Relaxed structures: Pt2IBr3

Biaxial strain was applied to Pt2IBr3 in the (001) plane. Positive strain is tensile. Indices refer to the conventional cell of the ordered crystal (P1). The atoms and the rest of the lattice relaxed, so that the only stress is the imposed one.

Pt2IBr3 (P1), -1% biaxial strain in the (001) plane, relaxed in r2SCAN:
12
Lattice="6.2858 0.0685 0.0071 0.0704 0.1367 -8.8788 -1.4941 6.5038 -0.0123" pbc="T T T"
Br 5.216 4.89 -8.293
Pt 0.774 3.32 -7.733
Br 2.505 1.65 -7.237
Br 1.747 4.905 -6.115
Pt -0.005 6.596 -5.642
I 5.867 1.784 -5.067
Br -1.055 5.152 -3.936
Pt 4.856 0.17 -3.288
Br 3.111 1.789 -2.747
I 2.289 5.011 -1.584
Pt 4.143 3.287 -1.108
Br -0.275 1.7 -0.553

Pt2IBr3 (P1), -1% biaxial strain in the (001) plane, relaxed in PBEsol:
12
Lattice="6.2919 0.0013 0.0025 0.0752 0.1201 -8.5398 -1.5635 6.3654 -0.0015" pbc="T T T"
Br 5.181 4.717 -7.919
Pt 0.776 3.255 -7.441
Br 2.534 1.619 -7.004
Br 1.735 4.801 -5.795
Pt 1.517 0.083 -5.403
I 5.853 1.672 -4.962
Br -1.121 5.027 -3.713
Pt 4.83 0.079 -3.173
Br 3.064 1.671 -2.702
I 2.202 4.818 -1.439
Pt 4.095 3.139 -1.06
Br -0.281 1.676 -0.62

Pt2IBr3 (P1), -2% biaxial strain in the (001) plane, relaxed in r2SCAN:
12
Lattice="6.2223 0.0678 0.011 0.0644 0.1329 -8.984 -1.479 6.4381 -0.0113" pbc="T T T"
Br 5.144 4.84 -8.369
Pt 0.768 3.268 -7.827
Br 2.492 1.592 -7.335
Br 1.752 4.817 -6.184
Pt 0.002 6.508 -5.706
I 5.798 1.768 -5.139
Br -1.039 5.096 -3.969
Pt 4.796 0.183 -3.326
Br 3.067 1.813 -2.788
I 2.245 5 -1.585
Pt 4.091 3.272 -1.111
Br -0.269 1.675 -0.567

Pt2IBr3 (P1), -2% biaxial strain in the (001) plane, relaxed in PBEsol:
12
Lattice="6.2283 0.0013 0.0065 0.069 0.1184 -8.6364 -1.5477 6.3011 -0.0022" pbc="T T T"
Br 5.112 4.671 -7.989
Pt 0.771 3.208 -7.529
Br 2.524 1.57 -7.095
Br 1.743 4.723 -5.863
Pt -0.035 6.367 -5.464
I 5.788 1.659 -5.022
Br -1.106 4.971 -3.747
Pt 4.769 0.093 -3.208
Br 3.012 1.691 -2.741
I 2.157 4.803 -1.445
Pt 4.041 3.121 -1.063
Br -0.279 1.649 -0.627

Pt2IBr3 (P1), -3% biaxial strain in the (001) plane, relaxed in r2SCAN:
12
Lattice="6.1588 0.0671 0.012 0.0622 0.1249 -9.0971 -1.4639 6.3724 -0.0067" pbc="T T T"
Br 5.079 4.786 -8.454
Pt 0.767 3.212 -7.928
Br 2.48 1.533 -7.441
Br 1.752 4.729 -6.256
Pt 0.01 6.419 -5.77
I 5.729 1.747 -5.216
Br -1.022 5.034 -4.002
Pt 4.74 0.197 -3.371
Br 3.021 1.837 -2.831
I 2.206 4.988 -1.588
Pt 4.041 3.252 -1.115
Br -0.259 1.653 -0.578

Pt2IBr3 (P1), -3% biaxial strain in the (001) plane, relaxed in PBEsol:
12
Lattice="6.1648 0.0013 0.0091 0.0645 0.1159 -8.7383 -1.532 6.2368 -0.0019" pbc="T T T"
Br 5.045 4.624 -8.066
Pt 0.77 3.157 -7.623
Br 2.516 1.518 -7.188
Br 1.746 4.644 -5.937
Pt -0.025 6.287 -5.523
I 5.723 1.646 -5.088
Br -1.087 4.913 -3.782
Pt 4.711 0.107 -3.25
Br 2.964 1.711 -2.776
I 2.111 4.79 -1.456
Pt 3.987 3.104 -1.064
Br -0.276 1.621 -0.632

Pt2IBr3 (P1), -3% biaxial strain in the (001) plane, other dimensions held, relaxed in r2SCAN:
12
Lattice="6.1588 0.0671 0.0022 0.0751 0.1359 -8.7767 -1.4639 6.3724 -0.0122" pbc="T T T"
Br 5.095 4.799 -8.138
Pt 0.811 3.235 -7.659
Br 2.54 1.559 -7.206
Br 1.813 4.753 -5.999
Pt 0.055 6.44 -5.558
I 5.749 1.758 -5.068
Br -1.021 5.04 -3.832
Pt 4.708 0.186 -3.272
Br 2.969 1.818 -2.78
I 2.155 4.968 -1.518
Pt 4.01 3.244 -1.088
Br -0.264 1.653 -0.602

Pt2IBr3 (P1), -3% biaxial strain in the (001) plane, other dimensions held, relaxed in PBEsol:
12
Lattice="6.1648 0.0013 -0.0018 0.0795 0.1185 -8.4481 -1.532 6.2368 -0.001" pbc="T T T"
Br 5.063 4.628 -7.775
Pt 0.814 3.171 -7.381
Br 2.571 1.531 -6.981
Br 1.801 4.653 -5.692
Pt 0.017 6.297 -5.322
I 5.745 1.648 -4.962
Br -1.086 4.914 -3.612
Pt 4.683 0.095 -3.163
Br 2.92 1.7 -2.736
I 2.066 4.776 -1.38
Pt 3.96 3.098 -1.04
Br -0.279 1.627 -0.663
